Relaxed structures from a DFT study of interstitial W in SiC (F-43m)

They can include metastable forms and reference structures, such as a clean host or a free molecule. Learned potentials proposed many of the starting structures, and made any amorphous part.

A periodic cell (C36Si36W, charge +4), relaxed in r2SCAN:
73
Lattice="0 -4.3567 8.7134 8.7134 0 4.3567 -4.3567 8.7134 0" pbc="T T T"
C 1.109 1.054 1.079
C -1.104 3.26 1.074
Si 0.062 2.215 2.083
Si -2.179 4.371 2.139
Si 2.22 -0.022 2.151
Si 0.02 6.517 2.172
C -1.089 1.063 3.005
C 1.232 -1.254 3.175
C -1.044 5.369 3.247
C 3.257 1.06 3.268
C 1.095 3.231 3.257
C 3.256 5.424 3.263
C 1.083 7.608 3.27
Si 4.346 -0.022 4.345
Si 2.195 2.169 4.322
Si 0.044 4.334 4.327
Si -2.071 6.415 4.346
Si 2.163 6.512 4.343
Si 6.527 2.145 4.374
Si 4.325 4.345 4.366
Si 4.349 8.702 4.367
Si 0.487 -0.501 4.555
W -1.092 1.081 4.839
C 3.267 -1.119 5.445
C 5.415 1.082 5.44
C 3.231 3.254 5.435
C -3.27 5.433 5.445
C 1.08 5.425 5.438
C 5.437 5.43 5.414
C 3.265 7.595 5.43
C 1.084 1.057 5.464
C -1.097 3.241 5.463
Si 6.463 -0.078 6.44
Si 4.308 2.168 6.505
Si 2.174 4.366 6.52
Si -0.002 6.506 6.534
Si 4.346 6.498 6.497
Si 0.021 -2.219 6.606
Si 2.218 -0.055 6.594
Si -2.205 4.372 6.602
Si 0.065 2.224 6.706
C 5.292 3.403 7.53
C 5.428 -1.087 7.622
C -1.089 1.081 7.645
C 3.268 1.09 7.637
C -3.274 3.259 7.642
C -1.078 5.43 7.63
C 3.217 5.498 7.609
C 1.095 -1.11 7.652
C 1.134 3.297 7.666
Si 2.2 -2.201 8.724
Si 6.485 -2.18 8.697
Si 0.018 -0.014 8.736
Si 4.334 -0.025 8.699
Si -2.191 2.188 8.733
Si 2.194 2.167 8.744
Si 0.006 4.362 8.739
Si 4.243 4.452 8.708
Si 6.042 2.657 8.912
C 5.446 -3.265 9.813
C 3.277 -1.101 9.806
C 7.629 -1.087 9.823
C 1.098 1.074 9.802
C 5.449 1.097 9.818
C -1.067 3.244 9.791
C 3.264 3.276 9.812
Si 4.338 -2.206 10.89
Si 2.187 -0.012 10.882
Si 2.161 4.353 10.908
Si 4.311 2.206 10.953
Si 6.471 -0.065 11.065
C 7.614 -3.283 11.994
C 5.398 -1.142 12.019

A periodic cell (C36Si36W, charge +4, atomic moments summing to 1.1 μB), relaxed in r2SCAN:
73
Lattice="0 -4.3567 8.7134 8.7134 0 4.3567 -4.3567 8.7134 0" pbc="T T T"
C 1.112 1.087 1.083
C -1.084 3.249 1.103
Si 2.182 0.019 2.199
Si 0.025 2.17 2.167
Si 2.167 4.329 2.182
Si -2.162 4.355 2.179
Si 0.041 6.54 2.204
C -1.066 1.055 3.223
C 1.087 -1.075 3.253
C 3.272 1.088 3.265
C 1.091 3.248 3.264
C -1.082 5.449 3.262
C 3.215 5.416 3.302
C 1.102 7.635 3.276
Si 2.203 2.176 4.337
Si 0.07 4.403 4.305
Si -2.167 6.574 4.319
Si 0.006 -0.006 4.351
Si 4.358 0.004 4.353
Si 8.66 0.053 4.417
Si 6.533 2.153 4.388
Si 4.351 4.35 4.364
Si 2.159 6.551 4.376
C 3.279 -1.096 5.434
C 1.125 1.061 5.42
C -1.063 3.323 5.383
C 3.256 3.269 5.433
C -3.296 5.501 5.389
C 3.269 7.615 5.447
C 5.441 1.079 5.452
C 1.092 5.448 5.454
C 5.423 5.426 5.481
Si 0.005 -2.18 6.544
Si 4.383 -2.154 6.517
Si 2.201 -0.03 6.524
Si 6.522 -0.019 6.514
W -2.234 2.182 6.55
Si 4.33 2.169 6.499
Si 2.198 4.371 6.522
Si -2.139 4.655 6.471
Si 0.22 2.134 6.555
Si 4.346 6.548 6.554
C 1.111 -1.108 7.619
C 5.458 -1.09 7.618
C 3.261 1.089 7.614
C -3.339 3.332 7.632
C 1.106 3.288 7.624
C 5.404 3.291 7.572
C -1.054 5.494 7.64
C 3.262 5.451 7.614
C -0.998 1.004 7.71
Si 6.551 2.204 8.43
Si 2.188 -2.172 8.73
Si 6.524 -2.196 8.698
Si 4.305 -0.062 8.656
Si 2.165 2.169 8.697
Si 0.009 4.366 8.712
Si 4.337 4.375 8.69
Si 0.079 -0.071 8.779
Si -2.076 2.09 8.987
C 5.431 -3.254 9.794
C 3.266 -1.09 9.813
C 7.639 -1.12 9.779
C 1.109 1.088 9.817
C 5.34 1.085 9.753
C -1.052 3.294 9.843
C 3.197 3.321 9.762
Si 4.342 -2.197 10.887
Si 4.031 2.167 10.852
Si 2.14 4.394 10.894
Si 6.617 -0.247 10.98
C 7.622 -3.263 11.976
C 5.425 -1.129 12.01

A periodic cell (C36Si36W, charge +2), relaxed in r2SCAN:
73
Lattice="0 -4.3567 8.7134 8.7134 0 4.3567 -4.3567 8.7134 0" pbc="T T T"
C 1.086 1.098 1.111
C -1.104 3.266 1.105
Si 2.167 0.014 2.201
Si 0.007 2.184 2.174
Si -2.182 4.355 2.188
Si 0.014 6.542 2.2
C -1.078 1.044 3.197
C 1.135 3.259 3.219
C 1.083 -1.085 3.267
C 3.272 1.08 3.265
C -1.097 5.442 3.272
C 3.233 5.441 3.304
C 1.089 7.625 3.282
Si 2.202 2.177 4.329
Si 0.112 4.405 4.254
Si -0.006 0.002 4.352
Si 4.349 -0.006 4.36
Si 8.632 0.062 4.429
Si 6.504 2.18 4.383
Si 4.342 4.357 4.367
Si -2.182 6.55 4.353
Si 2.165 6.55 4.381
C -0.809 3.173 5.213
C 3.277 -1.113 5.447
C 1.165 1.035 5.418
C 3.245 3.272 5.436
C -3.349 5.535 5.424
C 5.422 1.082 5.455
C 1.086 5.442 5.462
C 5.42 5.44 5.474
C 3.236 7.615 5.468
W -2.046 2.514 6.397
Si 4.364 -2.172 6.537
Si 2.212 -0.039 6.538
Si 6.507 -0.03 6.515
Si 4.311 2.171 6.507
Si 2.191 4.368 6.538
Si -0.058 -2.129 6.551
Si 0.278 2.074 6.617
Si 4.335 6.548 6.558
Si -2.425 4.77 6.792
C 1.082 -1.084 7.632
C 5.441 -1.09 7.623
C -1.093 1.012 7.65
C 3.259 1.083 7.63
C 5.386 3.28 7.58
C 3.259 5.448 7.632
C 1.137 3.286 7.666
C -3.391 3.365 7.724
C -1.064 5.541 7.709
Si 6.419 2.057 8.449
Si 6.518 -2.182 8.709
Si 0.01 -0.026 8.748
Si 4.328 -0.033 8.699
Si 2.187 2.171 8.735
Si 0 4.367 8.725
Si 4.341 4.367 8.721
Si 2.167 -2.133 8.771
Si -2.153 2.158 8.886
C 5.438 -3.26 9.809
C 3.27 -1.069 9.824
C 7.597 -1.068 9.788
C 5.389 1.013 9.811
C 1.086 1.092 9.813
C -1.074 3.284 9.838
C 3.236 3.292 9.809
Si 4.342 -2.186 10.896
Si 6.499 -0.114 10.906
Si 2.189 0.002 10.881
Si 4.178 2.167 10.893
Si 2.15 4.379 10.91
C 7.585 -3.241 11.995
C 5.411 -1.103 12.008

A periodic cell (C36Si36W, charge +2, atomic moments summing to 1.3 μB), relaxed in r2SCAN:
73
Lattice="0 -4.3567 8.7134 8.7134 0 4.3567 -4.3567 8.7134 0" pbc="T T T"
C 1.106 1.098 1.088
C -1.081 3.239 1.11
Si 2.187 0.009 2.173
Si 0.015 2.169 2.184
Si -2.161 4.318 2.216
Si 2.165 4.319 2.181
Si 0.057 6.529 2.217
C 1.094 -1.07 3.236
C -1.074 1.069 3.248
C 3.274 1.082 3.259
C 1.093 3.245 3.269
C -1.075 5.441 3.272
C 3.217 5.415 3.29
C 1.114 7.634 3.286
Si 0.007 -0.006 4.341
Si 2.203 2.172 4.341
Si 0.049 4.372 4.331
Si -2.165 6.584 4.306
Si 4.364 0.006 4.354
Si 8.615 0.12 4.41
Si 6.513 2.186 4.377
Si 4.362 4.36 4.359
Si 2.177 6.548 4.371
C 3.281 -1.09 5.431
C 1.12 1.059 5.416
C -1.042 3.289 5.405
C 3.27 3.264 5.436
C 1.099 5.446 5.445
C -3.299 5.537 5.366
C 3.277 7.627 5.442
C 5.443 1.087 5.452
C 5.441 5.384 5.514
Si -2.12 4.674 6.425
Si -0.01 -2.155 6.533
Si 4.391 -2.153 6.513
Si 2.194 -0.028 6.529
Si 6.53 -0.006 6.526
Si 0.165 2.149 6.534
Si 4.341 2.168 6.522
Si 2.197 4.363 6.518
Si 4.365 6.544 6.536
W -2.342 2.321 6.772
C 1.121 -1.126 7.621
C 5.459 -1.09 7.609
C 3.26 1.078 7.615
C 1.104 3.278 7.613
C 5.422 3.257 7.628
C -3.461 3.562 7.552
C 3.27 5.449 7.605
C -1.042 5.5 7.63
C -0.948 0.944 7.651
Si 6.522 2.154 8.58
Si 2.194 -2.178 8.722
Si 6.53 -2.192 8.689
Si 4.329 -0.05 8.675
Si 2.149 2.16 8.683
Si 0.006 4.352 8.702
Si 4.344 4.368 8.698
Si 0.064 -0.077 8.752
Si -1.939 1.947 9.025
C 5.412 1.008 9.744
C 3.181 3.303 9.743
C 5.435 -3.259 9.784
C 3.263 -1.098 9.807
C 7.63 -1.105 9.768
C 1.111 1.071 9.813
C -1.017 3.277 9.864
Si 4.05 2.084 10.755
Si 4.344 -2.194 10.883
Si 6.534 -0.171 10.896
Si 2.145 4.388 10.889
C 7.577 -3.215 11.966
C 5.418 -1.113 11.998

A periodic cell (C36Si36W), relaxed in r2SCAN:
73
Lattice="0 -4.3567 8.7134 8.7134 0 4.3567 -4.3567 8.7134 0" pbc="T T T"
Si -0.075 0.136 0.093
C 1.102 1.131 1.126
C -1.083 3.244 1.111
Si 2.185 0.018 2.185
Si 0.008 2.182 2.204
Si -2.164 4.324 2.216
Si 2.155 4.308 2.172
Si 0.048 6.529 2.208
C 1.091 -1.07 3.244
C -1.075 1.069 3.249
C 3.275 1.087 3.268
C 1.096 3.244 3.262
C -1.071 5.448 3.264
C 3.191 5.385 3.278
C 1.114 7.632 3.281
Si 2.191 2.177 4.348
Si 0.044 4.36 4.327
Si 4.365 4.372 4.347
Si -2.165 6.574 4.311
Si -0.005 -0.002 4.351
Si 4.367 0.006 4.353
Si 6.517 2.187 4.372
Si 2.188 6.541 4.355
C 3.28 -1.089 5.426
C 1.105 1.067 5.419
C -1.003 3.293 5.368
C 3.269 3.268 5.438
C 1.105 5.446 5.429
C -3.28 5.524 5.384
C 3.279 7.626 5.445
C 5.445 1.085 5.453
C 5.442 5.391 5.52
Si -2.071 4.636 6.427
Si -0.005 -2.162 6.53
Si 2.177 -0.022 6.519
Si 6.53 -0.006 6.536
Si 0.11 2.168 6.533
Si 4.338 2.167 6.527
Si 2.191 4.364 6.522
Si 4.362 6.538 6.545
Si 0.041 6.556 6.501
W -2.419 2.365 6.755
C 1.114 -1.126 7.62
C 5.459 -1.107 7.592
C -0.948 0.973 7.645
C 3.242 1.069 7.597
C 1.092 3.284 7.613
C 5.42 3.258 7.62
C 3.272 5.442 7.619
C -1.024 5.523 7.627
C -3.293 3.628 7.744
Si 6.503 2.149 8.603
Si 2.193 -2.179 8.721
Si 6.532 -2.186 8.698
Si 0.04 -0.059 8.728
Si 4.336 -0.055 8.653
Si 2.141 2.156 8.677
Si 4.357 4.35 8.718
Si 0.002 4.36 8.702
Si -1.998 2 8.98
C 5.42 0.942 9.652
C 3.194 3.27 9.748
C 5.446 -3.266 9.794
C 3.26 -1.108 9.796
C 7.625 -1.101 9.787
C 1.099 1.067 9.808
C -1.031 3.282 9.866
Si 4.085 1.965 10.692
Si 4.348 -2.19 10.882
Si 6.501 -0.111 10.896
Si 2.169 4.366 10.889
C 7.595 -3.232 11.975
C 5.417 -1.116 11.999

A periodic cell (C36Si36W, atomic moments summing to 1.2 μB), relaxed in r2SCAN:
73
Lattice="0 -4.3567 8.7134 8.7134 0 4.3567 -4.3567 8.7134 0" pbc="T T T"
Si -0.035 0.108 0.083
C 1.103 1.136 1.137
C -1.084 3.247 1.106
Si 2.183 0.024 2.19
Si 0.006 2.187 2.204
Si -2.165 4.333 2.202
Si 2.152 4.312 2.176
Si 0.043 6.534 2.2
C 1.09 -1.071 3.245
C -1.08 1.069 3.25
C 3.277 1.089 3.273
C 1.084 3.255 3.276
C 3.193 5.389 3.286
C -1.075 5.454 3.253
C 1.113 7.629 3.279
Si -0.002 -0.004 4.349
Si 2.19 2.179 4.348
Si 0.034 4.384 4.34
Si -2.168 6.568 4.311
Si 4.367 0.002 4.355
Si 6.527 2.17 4.376
Si 4.362 4.367 4.351
Si 2.189 6.548 4.363
C 3.28 -1.094 5.425
C 1.106 1.064 5.417
C -1.005 3.309 5.38
C 3.268 3.266 5.438
C -3.28 5.514 5.377
C 1.11 5.456 5.434
C 3.277 7.629 5.447
C 5.446 1.081 5.454
C 5.427 5.405 5.513
Si 0.004 -2.181 6.532
Si 2.178 -0.027 6.514
Si 6.532 -0.009 6.533
Si 0.105 2.177 6.505
Si 4.34 2.165 6.52
Si 2.189 4.364 6.52
Si -2.133 4.632 6.497
Si 4.352 6.543 6.547
Si 0.042 6.556 6.503
W -2.415 2.291 6.705
C 1.111 -1.126 7.62
C 5.459 -1.105 7.595
C -0.964 0.989 7.65
C 3.245 1.069 7.591
C 1.086 3.278 7.607
C 5.424 3.256 7.612
C 3.268 5.438 7.619
C -1.009 5.527 7.631
C -3.194 3.687 7.741
Si 6.536 2.178 8.604
Si 2.193 -2.185 8.724
Si 6.53 -2.194 8.695
Si 0.038 -0.052 8.729
Si 4.322 -0.064 8.652
Si 2.141 2.158 8.671
Si 4.361 4.348 8.715
Si 0.006 4.363 8.702
Si -2.042 2.049 8.979
C 5.398 0.93 9.676
C 3.19 3.275 9.74
C 5.448 -3.267 9.798
C 3.257 -1.108 9.803
C 7.636 -1.118 9.779
C 1.099 1.07 9.803
C -1.033 3.294 9.867
Si 4.059 1.964 10.683
Si 4.347 -2.194 10.884
Si 6.521 -0.158 10.885
Si 2.171 4.365 10.892
C 7.605 -3.249 11.979
C 5.425 -1.126 12.003

A periodic cell (C36Si36W, charge -2), relaxed in r2SCAN:
73
Lattice="0 -4.3567 8.7134 8.7134 0 4.3567 -4.3567 8.7134 0" pbc="T T T"
C 1.075 1.086 1.097
C -1.078 3.242 1.096
Si 2.178 0.006 2.165
Si -0.007 2.165 2.183
Si -2.163 4.345 2.157
Si 0.029 6.528 2.166
C 1.089 -1.083 3.243
C -1.102 1.035 3.204
C 3.275 1.08 3.249
C 1.102 3.251 3.239
C -1.074 5.446 3.24
C 3.259 5.434 3.273
C 1.104 7.623 3.256
Si 4.36 -0.012 4.336
Si 2.178 2.165 4.33
Si 0.091 4.408 4.314
Si 4.366 4.361 4.345
Si -2.17 6.547 4.322
Si -0.018 0.004 4.353
Si 8.684 0.012 4.389
Si 6.534 2.175 4.362
Si 2.199 6.55 4.352
C 3.291 -1.12 5.422
C 1.161 1.012 5.41
C 5.435 1.069 5.428
C 3.244 3.261 5.407
C -3.295 5.518 5.401
C 1.138 5.479 5.429
C 3.255 7.612 5.447
C -0.656 3.351 5.512
C 5.442 5.426 5.456
W -2.07 2.286 6.352
Si -0.013 -2.163 6.536
Si 2.195 -0.056 6.516
Si 6.513 -0.041 6.506
Si 4.313 2.158 6.478
Si 2.199 4.362 6.524
Si 0.021 6.516 6.507
Si 4.356 6.535 6.529
Si 0.275 2.144 6.562
Si -2.287 4.558 6.587
C 5.385 3.276 7.516
C 1.108 -1.127 7.625
C 5.437 -1.125 7.594
C 3.246 1.058 7.59
C 3.286 5.437 7.617
C -1.067 5.478 7.635
C -0.966 1.017 7.735
C 1.188 3.278 7.684
C -3.316 3.312 7.788
Si 6.302 2.005 8.461
Si 2.169 -2.204 8.725
Si 6.533 -2.194 8.689
Si 4.306 -0.072 8.672
Si 0.044 -0.03 8.735
Si 2.213 2.155 8.736
Si 0.019 4.35 8.697
Si 4.388 4.338 8.717
Si -2.152 2.173 8.828
C 5.447 -3.263 9.793
C 3.242 -1.131 9.793
C 7.623 -1.116 9.772
C 5.27 0.916 9.755
C 1.127 1.07 9.823
C -1.051 3.287 9.817
C 3.255 3.291 9.799
Si 4.354 -2.186 10.875
Si 6.536 -0.108 10.875
Si 2.201 -0.023 10.884
Si 4.261 2.175 10.854
Si 2.174 4.373 10.885
C 7.611 -3.256 11.981
C 5.433 -1.112 11.993

A periodic cell (C36Si36W, charge -2, atomic moments summing to 1.1 μB), relaxed in r2SCAN:
73
Lattice="0 -4.3567 8.7134 8.7134 0 4.3567 -4.3567 8.7134 0" pbc="T T T"
C 1.085 1.094 1.102
C -1.079 3.238 1.108
Si 2.181 0.006 2.171
Si 0.006 2.168 2.189
Si -2.163 4.345 2.167
Si 0.033 6.535 2.16
C -1.084 1.037 3.206
C 1.112 3.256 3.242
C -1.072 5.455 3.233
C 1.092 -1.082 3.25
C 3.279 1.077 3.253
C 3.256 5.43 3.275
C 1.11 7.622 3.259
Si 4.363 -0.013 4.341
Si 2.194 2.174 4.328
Si 0.074 4.404 4.304
Si 4.375 4.364 4.342
Si -2.17 6.541 4.323
Si -0.018 0.005 4.357
Si 8.687 0.024 4.392
Si 6.534 2.175 4.367
Si 2.204 6.548 4.355
C 3.285 -1.118 5.424
C 1.142 1.046 5.407
C 5.441 1.068 5.435
C 3.263 3.262 5.413
C -3.275 5.487 5.411
C 1.138 5.467 5.425
C -0.843 3.455 5.473
C 5.446 5.429 5.458
C 3.262 7.613 5.451
W -2.115 2.227 6.386
Si -0.001 -2.183 6.536
Si 2.185 -0.045 6.511
Si 6.519 -0.037 6.515
Si 4.327 2.157 6.495
Si 2.209 4.365 6.519
Si 0.024 6.513 6.506
Si 4.36 6.537 6.533
Si 0.213 2.142 6.562
Si -2.19 4.546 6.558
C 1.111 -1.128 7.622
C 5.443 -1.128 7.592
C 3.243 1.059 7.584
C 1.165 3.279 7.648
C 5.407 3.265 7.551
C 3.289 5.435 7.617
C -0.981 0.999 7.748
C -1.052 5.484 7.651
C -3.344 3.34 7.754
Si 6.369 2.013 8.49
Si 2.175 -2.204 8.725
Si 6.537 -2.2 8.688
Si 4.302 -0.077 8.662
Si 0.038 -0.047 8.741
Si 2.206 2.157 8.715
Si 0.017 4.35 8.695
Si 4.384 4.339 8.715
Si -2.154 2.181 8.826
C 5.276 0.904 9.732
C 5.449 -3.267 9.793
C 3.245 -1.131 9.793
C 7.64 -1.134 9.77
C 1.128 1.071 9.811
C -1.05 3.289 9.817
C 3.248 3.289 9.785
Si 4.355 -2.189 10.873
Si 6.533 -0.145 10.861
Si 2.207 -0.021 10.88
Si 4.235 2.191 10.877
Si 2.179 4.375 10.886
C 7.611 -3.252 11.985
C 5.432 -1.122 11.993

A periodic cell (C36Si36W, charge -1, atomic moments summing to 0.5 μB), relaxed in r2SCAN:
73
Lattice="0 -4.3567 8.7134 8.7134 0 4.3567 -4.3567 8.7134 0" pbc="T T T"
C 1.077 1.087 1.1
C -1.085 3.245 1.097
Si 2.179 0.002 2.169
Si 0.001 2.169 2.177
Si -2.168 4.343 2.162
Si 0.025 6.529 2.17
C 1.094 -1.092 3.245
C -1.094 1.034 3.199
C 3.282 1.073 3.247
C 1.129 3.247 3.216
C -1.076 5.436 3.251
C 3.26 5.433 3.274
C 1.104 7.618 3.258
Si -0.005 -0.003 4.345
Si 4.362 -0.018 4.338
Si 2.194 2.161 4.322
Si 0.123 4.4 4.278
Si 4.361 4.356 4.346
Si -2.17 6.54 4.334
Si 8.668 0.02 4.4
Si 6.525 2.176 4.364
Si 2.197 6.546 4.355
C 3.296 -1.128 5.425
C 1.183 0.998 5.407
C 5.434 1.068 5.432
C -0.632 3.248 5.391
C 3.249 3.258 5.41
C -3.32 5.53 5.413
C 1.129 5.463 5.435
C 5.444 5.426 5.453
C 3.249 7.61 5.454
W -2.012 2.367 6.331
Si -0.03 -2.145 6.54
Si 2.213 -0.065 6.521
Si 6.511 -0.046 6.507
Si 4.314 2.157 6.481
Si 2.206 4.359 6.524
Si 0.016 6.512 6.514
Si 4.356 6.534 6.53
Si 0.303 2.102 6.577
Si -2.379 4.604 6.68
C 5.385 3.272 7.528
C 1.102 -1.114 7.627
C 5.436 -1.121 7.601
C 3.258 1.059 7.6
C 3.285 5.438 7.617
C -1.009 1.001 7.699
C 1.189 3.273 7.671
C -1.078 5.486 7.652
C -3.375 3.296 7.778
Si 6.337 2.018 8.456
Si 2.168 -2.186 8.736
Si 6.533 -2.193 8.688
Si 4.319 -0.061 8.686
Si 0.028 -0.032 8.737
Si 2.218 2.158 8.734
Si 0.012 4.344 8.692
Si 4.381 4.342 8.718
Si -2.167 2.189 8.819
C 5.448 -3.269 9.788
C 3.258 -1.119 9.794
C 7.615 -1.098 9.769
C 5.305 0.943 9.776
C 1.118 1.075 9.813
C -1.056 3.28 9.814
C 3.258 3.289 9.8
Si 4.356 -2.191 10.873
Si 6.523 -0.109 10.875
Si 2.21 -0.018 10.872
Si 4.261 2.197 10.882
Si 2.173 4.37 10.887
C 7.603 -3.249 11.983
C 5.429 -1.111 11.992

A periodic cell (C36Si36W, charge -1, atomic moments summing to 1.7 μB), relaxed in r2SCAN:
73
Lattice="0 -4.3567 8.7134 8.7134 0 4.3567 -4.3567 8.7134 0" pbc="T T T"
C 1.098 1.091 1.102
C -1.076 3.244 1.103
Si 2.186 0.004 2.177
Si 0.024 2.166 2.179
Si -2.158 4.348 2.172
Si 0.033 6.526 2.179
C 1.103 -1.098 3.245
C -1.063 1.016 3.19
C 1.142 3.252 3.219
C -1.07 5.441 3.246
C 3.288 1.074 3.252
C 3.242 5.422 3.285
C 1.11 7.618 3.265
Si 0.004 -0.017 4.338
Si 4.368 -0.013 4.345
Si 2.207 2.166 4.323
Si 0.076 4.364 4.287
Si 4.366 4.359 4.345
Si -2.163 6.532 4.332
Si 8.652 0.046 4.413
Si 6.527 2.179 4.367
Si 2.186 6.535 4.363
C -0.832 3.13 5.183
C 3.294 -1.121 5.426
C 1.168 1.015 5.399
C 5.442 1.073 5.442
C 3.27 3.258 5.424
C 1.109 5.436 5.434
C -3.311 5.517 5.407
C 5.441 5.423 5.465
C 3.242 7.608 5.46
Si -0.022 -2.157 6.54
Si 2.209 -0.049 6.521
Si 6.517 -0.041 6.518
Si 0.226 2.116 6.528
Si 4.341 2.16 6.51
W -2.126 2.364 6.484
Si 2.205 4.358 6.519
Si 0.019 6.514 6.512
Si 4.355 6.533 6.535
Si -2.366 4.648 6.716
C 1.111 -1.116 7.623
C 5.443 -1.117 7.602
C 3.263 1.065 7.599
C 1.145 3.271 7.626
C 5.425 3.269 7.57
C 3.28 5.434 7.616
C -0.998 0.957 7.673
C -3.433 3.348 7.746
C -1.052 5.505 7.662
Si 6.533 2.121 8.489
Si 2.184 -2.178 8.735
Si 6.532 -2.197 8.691
Si 0.039 -0.039 8.735
Si 4.342 -0.04 8.679
Si 2.192 2.156 8.702
Si 0.004 4.343 8.684
Si 4.375 4.346 8.712
Si -2.125 2.146 8.861
C 5.372 0.978 9.731
C 5.447 -3.275 9.787
C 3.274 -1.099 9.796
C 7.62 -1.103 9.771
C 1.12 1.075 9.808
C -1.046 3.28 9.831
C 3.236 3.285 9.778
Si 4.358 -2.192 10.873
Si 6.531 -0.11 10.885
Si 2.207 -0.018 10.874
Si 4.197 2.166 10.876
Si 2.171 4.373 10.889
C 7.596 -3.244 11.984
C 5.427 -1.113 11.99

A periodic cell (C36Si36W, charge +1, atomic moments summing to 0.6 μB), relaxed in r2SCAN:
73
Lattice="0 -4.3567 8.7134 8.7134 0 4.3567 -4.3567 8.7134 0" pbc="T T T"
Si -0.069 0.147 0.093
C 1.106 1.138 1.132
C -1.083 3.246 1.107
Si 2.187 0.022 2.187
Si 0.009 2.186 2.203
Si -2.164 4.321 2.212
Si 2.152 4.307 2.177
Si 0.053 6.529 2.215
C 1.094 -1.07 3.24
C -1.076 1.07 3.249
C 3.278 1.088 3.269
C 1.085 3.248 3.279
C -1.075 5.443 3.268
C 3.201 5.386 3.281
C 1.118 7.63 3.283
Si 0.003 -0.004 4.344
Si 2.195 2.174 4.35
Si 0.035 4.364 4.339
Si -2.165 6.577 4.309
Si 4.369 0.005 4.354
Si 6.52 2.181 4.374
Si 4.363 4.359 4.351
Si 2.19 6.543 4.358
C 3.281 -1.09 5.425
C 1.106 1.065 5.419
C -1.037 3.271 5.402
C 3.271 3.265 5.438
C 1.101 5.444 5.434
C -3.279 5.523 5.377
C 3.287 7.629 5.438
C 5.448 1.084 5.452
C 5.442 5.391 5.51
Si 0 -2.166 6.529
Si 4.4 -2.151 6.503
Si 2.182 -0.024 6.516
Si 6.534 -0.007 6.529
Si 0.107 2.163 6.522
Si 4.34 2.164 6.522
Si 2.191 4.361 6.519
Si -2.095 4.651 6.451
Si 4.363 6.541 6.54
W -2.467 2.342 6.777
C 1.113 -1.123 7.618
C 5.463 -1.101 7.594
C -0.967 0.978 7.638
C 3.248 1.07 7.596
C 1.083 3.278 7.604
C 5.423 3.253 7.623
C 3.273 5.442 7.611
C -1.019 5.527 7.629
C -3.26 3.683 7.729
Si 6.52 2.155 8.599
Si 2.194 -2.174 8.724
Si 6.533 -2.192 8.69
Si 0.043 -0.06 8.731
Si 4.328 -0.06 8.653
Si 2.137 2.158 8.667
Si 0.006 4.361 8.703
Si 4.355 4.354 8.709
Si -1.976 1.999 9.003
C 5.419 0.944 9.681
C 3.182 3.281 9.732
C 5.447 -3.264 9.792
C 3.261 -1.105 9.802
C 7.637 -1.111 9.774
C 1.099 1.068 9.805
C -1.022 3.287 9.873
Si 4.039 1.966 10.662
Si 4.348 -2.194 10.882
Si 6.524 -0.155 10.884
Si 2.167 4.369 10.889
C 7.596 -3.231 11.972
C 5.424 -1.12 11.996

A periodic cell (C36Si36W, charge +1, atomic moments summing to 1.7 μB), relaxed in r2SCAN:
73
Lattice="0 -4.3567 8.7134 8.7134 0 4.3567 -4.3567 8.7134 0" pbc="T T T"
Si -0.013 0.081 0.087
C 1.103 1.136 1.136
C -1.092 3.256 1.1
Si 2.188 0.032 2.206
Si 0.008 2.191 2.193
Si 2.152 4.314 2.172
Si -2.17 4.35 2.182
Si 0.046 6.536 2.21
C -1.074 1.062 3.232
C 1.093 -1.079 3.256
C 3.28 1.095 3.279
C 1.083 3.254 3.274
C -1.083 5.45 3.258
C 3.206 5.391 3.273
C 1.116 7.627 3.283
Si 0.001 -0.004 4.347
Si 2.194 2.185 4.345
Si 0.033 4.381 4.326
Si 4.363 4.367 4.346
Si -2.169 6.557 4.329
Si 4.367 0 4.355
Si 6.532 2.164 4.371
Si 2.191 6.543 4.357
C 3.278 -1.098 5.428
C 1.114 1.063 5.414
C 5.446 1.08 5.449
C -1.014 3.291 5.388
C 3.267 3.273 5.433
C 1.103 5.445 5.43
C -3.286 5.492 5.412
C 3.277 7.621 5.446
C 5.428 5.431 5.49
Si -0.002 -2.176 6.541
Si 2.181 -0.026 6.512
Si 6.529 -0.018 6.519
Si 0.145 2.17 6.515
Si 4.335 2.167 6.506
Si 2.194 4.369 6.52
Si -2.151 4.623 6.545
Si 0.038 6.55 6.501
W -2.38 2.266 6.619
Si 4.348 6.542 6.553
C 1.097 -1.104 7.62
C 5.458 -1.111 7.588
C 3.242 1.073 7.585
C 1.092 3.288 7.611
C 5.418 3.271 7.586
C 3.272 5.44 7.624
C -1.021 5.527 7.643
C -1.007 1.034 7.656
C -3.098 3.537 7.904
Si 6.508 2.152 8.533
Si 4.308 -0.073 8.634
Si 2.182 -2.17 8.733
Si 6.531 -2.193 8.693
Si 0.021 -0.037 8.735
Si 2.144 2.159 8.675
Si 4.358 4.346 8.715
Si 0.017 4.374 8.719
Si -2.145 2.209 8.982
C 5.392 0.929 9.643
C 3.194 3.277 9.743
C 5.457 -3.261 9.805
C 3.258 -1.107 9.802
C 7.638 -1.116 9.779
C 1.091 1.076 9.803
C -1.013 3.307 9.888
Si 4.069 1.959 10.66
Si 4.347 -2.195 10.884
Si 6.516 -0.172 10.876
Si 2.176 4.362 10.898
C 7.626 -3.266 11.985
C 5.428 -1.126 11.999
